Relaxed structures: CaZrO3

In CaZrO3, every Ca atom was replaced by Mg or Sr. Each began in the structure of CaZrO3, and the atoms and the lattice relaxed within its symmetry.

CaZrO3 (Cm), unstable to distortion according to a learned potential, relaxed in PBE (VASP):
{"group": "Cm", "cell": {"a": 14.282, "b": 3.358, "c": 8.516, "beta": 100.82}, "sites": [["Ca", "2a", 0.1348, 0.5, 0.4827], ["Ca", "2a", 0.1882, 0.5, 0.1343], ["Ca", "2a", 0.3087, 0, 0.8699], ["O", "2a", 0.0363, 0.5, 0.6819], ["O", "2a", 0.1093, 0, 0.2688], ["O", "2a", 0.1631, 0, 0.9429], ["O", "2a", 0.2301, 0, 0.5997], ["O", "2a", 0.3068, 0.5, 0.3842], ["O", "2a", 0.3371, 0.5, 0.0497], ["O", "2a", 0.3853, 0.5, 0.7024], ["O", "2a", 0.4581, 0, 0.3383], ["O", "2a", 0.4959, 0, 0.9979], ["Zr", "2a", 0.0305, 0, 0.8273], ["Zr", "2a", 0.3528, 0, 0.5223], ["Zr", "2a", 0.4628, 0.5, 0.1976]]}

CaZrO3 (Cm), unstable to distortion according to a learned potential, relaxed in vdW-DF2 (SIESTA):
{"group": "Cm", "cell": {"a": 14.558, "b": 3.41, "c": 8.646, "beta": 100.6}, "sites": [["Ca", "2a", 0.1344, 0.5, 0.4829], ["Ca", "2a", 0.1881, 0.5, 0.1345], ["Ca", "2a", 0.3098, 0, 0.8719], ["O", "2a", 0.0423, 0.5, 0.684], ["O", "2a", 0.1089, 0, 0.2707], ["O", "2a", 0.1641, 0, 0.9453], ["O", "2a", 0.2289, 0, 0.6039], ["O", "2a", 0.301, 0.5, 0.3836], ["O", "2a", 0.3371, 0.5, 0.0509], ["O", "2a", 0.3881, 0.5, 0.6984], ["O", "2a", 0.4558, 0, 0.3373], ["O", "2a", 0.496, 0, 0.9975], ["Zr", "2a", 0.0334, 0, 0.8244], ["Zr", "2a", 0.3486, 0, 0.5192], ["Zr", "2a", 0.4635, 0.5, 0.1955]]}

MgZrO3 (Cm), relaxed in PBE (VASP):
{"group": "Cm", "cell": {"a": 15.195, "b": 3.229, "c": 7.784, "beta": 104.11}, "sites": [["Mg", "2a", 0.1562, 0.5, 0.1528], ["Mg", "2a", 0.1583, 0.5, 0.5106], ["Mg", "2a", 0.2801, 0, 0.9025], ["O", "2a", 0.0142, 0.5, 0.0028], ["O", "2a", 0.0772, 0.5, 0.684], ["O", "2a", 0.1017, 0, 0.314], ["O", "2a", 0.1688, 0, 0.9953], ["O", "2a", 0.2402, 0, 0.6386], ["O", "2a", 0.2668, 0.5, 0.3584], ["O", "2a", 0.3488, 0.5, 0.9903], ["O", "2a", 0.4129, 0.5, 0.6414], ["O", "2a", 0.4294, 0, 0.3133], ["Zr", "2a", 0.0447, 0, 0.8131], ["Zr", "2a", 0.3377, 0, 0.5004], ["Zr", "2a", 0.463, 0.5, 0.1823]]}

MgZrO3 (Cm), relaxed in vdW-DF2 (SIESTA):
{"group": "Cm", "cell": {"a": 15.459, "b": 3.284, "c": 7.897, "beta": 104.2}, "sites": [["Mg", "2a", 0.1575, 0.5, 0.5112], ["Mg", "2a", 0.1577, 0.5, 0.152], ["Mg", "2a", 0.2802, 0, 0.903], ["O", "2a", 0.0148, 0.5, 0.0026], ["O", "2a", 0.0765, 0.5, 0.6827], ["O", "2a", 0.1012, 0, 0.3151], ["O", "2a", 0.1689, 0, 0.9949], ["O", "2a", 0.2404, 0, 0.6388], ["O", "2a", 0.2668, 0.5, 0.3584], ["O", "2a", 0.3485, 0.5, 0.9911], ["O", "2a", 0.413, 0.5, 0.6409], ["O", "2a", 0.4294, 0, 0.314], ["Zr", "2a", 0.0444, 0, 0.8119], ["Zr", "2a", 0.3376, 0, 0.5], ["Zr", "2a", 0.4631, 0.5, 0.1832]]}

SrZrO3 (Cm), unstable to distortion according to a learned potential, relaxed in PBE (VASP):
{"group": "Cm", "cell": {"a": 14.192, "b": 3.567, "c": 9.347, "beta": 101.83}, "sites": [["O", "2a", 0.004, 0.5, 0.9302], ["O", "2a", 0.0269, 0.5, 0.6569], ["O", "2a", 0.0833, 0, 0.2591], ["O", "2a", 0.1632, 0, 0.9333], ["O", "2a", 0.2411, 0, 0.5903], ["O", "2a", 0.3331, 0.5, 0.4074], ["O", "2a", 0.3444, 0.5, 0.0725], ["O", "2a", 0.3855, 0.5, 0.7062], ["O", "2a", 0.4563, 0, 0.3614], ["Sr", "2a", 0.1396, 0.5, 0.481], ["Sr", "2a", 0.1619, 0.5, 0.1125], ["Sr", "2a", 0.3206, 0, 0.8771], ["Zr", "2a", 0.0301, 0, 0.8126], ["Zr", "2a", 0.3714, 0, 0.5431], ["Zr", "2a", 0.4386, 0.5, 0.2562]]}

SrZrO3 (Cm), unstable to distortion according to a learned potential, relaxed in vdW-DF2 (SIESTA):
{"group": "Cm", "cell": {"a": 14.427, "b": 3.626, "c": 9.461, "beta": 102.24}, "sites": [["O", "2a", 0.004, 0.5, 0.9333], ["O", "2a", 0.0267, 0.5, 0.6572], ["O", "2a", 0.0848, 0, 0.2603], ["O", "2a", 0.164, 0, 0.9347], ["O", "2a", 0.2407, 0, 0.592], ["O", "2a", 0.3297, 0.5, 0.4021], ["O", "2a", 0.3449, 0.5, 0.07], ["O", "2a", 0.3858, 0.5, 0.7042], ["O", "2a", 0.4555, 0, 0.3595], ["Sr", "2a", 0.1387, 0.5, 0.4827], ["Sr", "2a", 0.1659, 0.5, 0.1179], ["Sr", "2a", 0.3199, 0, 0.8757], ["Zr", "2a", 0.0303, 0, 0.8154], ["Zr", "2a", 0.3696, 0, 0.5411], ["Zr", "2a", 0.4396, 0.5, 0.2539]]}

SrZrO3 (Cm), held on the lattice of CaZrO3, relaxed in PBE (VASP):
{"group": "Cm", "cell": {"a": 14.282, "b": 3.358, "c": 8.516, "beta": 100.82}, "sites": [["O", "2a", 0.0236, 0.5, 0.6859], ["O", "2a", 0.1003, 0, 0.2667], ["O", "2a", 0.1554, 0, 0.9285], ["O", "2a", 0.2414, 0, 0.5744], ["O", "2a", 0.3341, 0.5, 0.3729], ["O", "2a", 0.3374, 0.5, 0.0494], ["O", "2a", 0.3839, 0.5, 0.6979], ["O", "2a", 0.4657, 0, 0.3497], ["O", "2a", 0.4918, 0, 0.9995], ["Sr", "2a", 0.1311, 0.5, 0.4945], ["Sr", "2a", 0.1869, 0.5, 0.1424], ["Sr", "2a", 0.3042, 0, 0.8569], ["Zr", "2a", 0.0196, 0, 0.8439], ["Zr", "2a", 0.3709, 0, 0.5244], ["Zr", "2a", 0.4536, 0.5, 0.2132]]}

SrZrO3 (Cm), held on the lattice of CaZrO3, relaxed in vdW-DF2 (SIESTA):
{"group": "Cm", "cell": {"a": 14.558, "b": 3.41, "c": 8.646, "beta": 100.6}, "sites": [["O", "2a", 0.0249, 0.5, 0.684], ["O", "2a", 0.1012, 0, 0.2676], ["O", "2a", 0.1563, 0, 0.9279], ["O", "2a", 0.2401, 0, 0.58], ["O", "2a", 0.3296, 0.5, 0.3749], ["O", "2a", 0.3381, 0.5, 0.053], ["O", "2a", 0.385, 0.5, 0.699], ["O", "2a", 0.4638, 0, 0.3478], ["O", "2a", 0.4926, 0, 0.998], ["Sr", "2a", 0.131, 0.5, 0.4941], ["Sr", "2a", 0.1869, 0.5, 0.1412], ["Sr", "2a", 0.3062, 0, 0.8602], ["Zr", "2a", 0.0218, 0, 0.8391], ["Zr", "2a", 0.3672, 0, 0.5225], ["Zr", "2a", 0.4554, 0.5, 0.211]]}
